Relaxed structures: Hf3ZrCN2

A uniaxial stress strained Hf3ZrCN2 along [11-20]. Positive strain is tensile. Indices refer to the conventional cell of the ordered crystal (R3m). The atoms and the rest of the lattice relaxed, so that the only stress is the imposed one.

Hf3ZrCN2 (R3m), +1.5% uniaxial strain along [11-20], relaxed in PBEsol (VASP):
{"group": "Cm", "cell": {"a": 5.528, "b": 3.254, "c": 10.611, "beta": 98.27}, "sites": [["C", "2a", 0.4879, 0, 0.5075], ["Hf", "2a", 0.1474, 0.5, 0.8813], ["Hf", "2a", 0.1868, 0, 0.6244], ["Hf", "2a", 0.3813, 0, 0.123], ["N", "2a", 0.0119, 0, 0.9927], ["N", "2a", 0.0828, 0, 0.2465], ["Zr", "2a", 0.2869, 0.5, 0.3796]]}

Hf3ZrCN2 (R3m), +3% uniaxial strain along [11-20], relaxed in PBEsol (VASP):
{"group": "Cm", "cell": {"a": 5.51, "b": 3.302, "c": 10.555, "beta": 97.54}, "sites": [["C", "2a", 0.0187, 0.5, 0.4924], ["Hf", "2a", 0.116, 0.5, 0.877], ["Hf", "2a", 0.3237, 0.5, 0.3759], ["Hf", "2a", 0.3431, 0, 0.1179], ["N", "2a", 0.4166, 0.5, 0.7534], ["N", "2a", 0.481, 0.5, 0.0078], ["Zr", "2a", 0.2159, 0, 0.6206]]}

Hf3ZrCN2 (R3m), +4.5% uniaxial strain along [11-20], relaxed in PBEsol (VASP):
{"group": "Cm", "cell": {"a": 5.49, "b": 3.35, "c": 10.506, "beta": 96.93}, "sites": [["C", "2a", 0.0241, 0.5, 0.4921], ["Hf", "2a", 0.1138, 0.5, 0.877], ["Hf", "2a", 0.3327, 0.5, 0.3761], ["Hf", "2a", 0.3354, 0, 0.1173], ["N", "2a", 0.416, 0.5, 0.7532], ["N", "2a", 0.475, 0.5, 0.0084], ["Zr", "2a", 0.218, 0, 0.6208]]}

Hf3ZrCN2 (R3m), +4.5% uniaxial strain along [11-20], other dimensions held, relaxed in PBEsol (VASP):
{"group": "Cm", "cell": {"a": 5.553, "b": 3.35, "c": 10.697, "beta": 99.96}, "sites": [["C", "2a", 0.0047, 0.5, 0.493], ["Hf", "2a", 0.1237, 0.5, 0.8759], ["Hf", "2a", 0.3028, 0.5, 0.3776], ["Hf", "2a", 0.3617, 0, 0.1167], ["N", "2a", 0.4182, 0.5, 0.7535], ["N", "2a", 0.4936, 0.5, 0.0077], ["Zr", "2a", 0.2103, 0, 0.6206]]}
